Relaxed structures: CO2

The crystal structure of CO2 was changed from Pnma to P41212 or Cmce. The composition was held, and the atoms and the lattice relaxed within each structure's symmetry.

CO2 (Pnma), relaxed in r2SCAN+D4 (our DFT code):
{"group": "Pnma", "cell": {"a": 9.075, "b": 5.097, "c": 3.652}, "sites": [["C", "4c", 0.1317, 0.25, 0.5321], ["O", "4c", 0.0258, 0.25, 0.7102], ["O", "4c", 0.2377, 0.25, 0.3543]]}

CO2 (P42/mnm), relaxed in r2SCAN+D4 (our DFT code):
{"group": "P4_2/mnm", "cell": {"a": 4.274, "c": 4.613}, "sites": [["C", "2b", 0, 0, 0.5], ["O", "4g", 0.1919, 0.1919, 0.5]]}

CO2 (P42/mnm), relaxed in PBEsol+D3 (SIESTA):
{"group": "P4_2/mnm", "cell": {"a": 4.184, "c": 4.425}, "sites": [["C", "2b", 0, 0, 0.5], ["O", "4g", 0.2008, 0.2008, 0.5]]}

CO2 (Cmce), relaxed in r2SCAN+D4 (our DFT code):
{"group": "Cmce", "cell": {"a": 5.369, "b": 4.825, "c": 6.483}, "sites": [["C", "4a", 0, 0, 0], ["O", "8f", 0, 0.1938, 0.8941]]}

CO2 (Cmce), relaxed in PBEsol+D3 (SIESTA):
{"group": "Cmce", "cell": {"a": 5.177, "b": 4.825, "c": 6.307}, "sites": [["C", "4a", 0, 0, 0], ["O", "8f", 0, 0.1953, 0.8852]]}
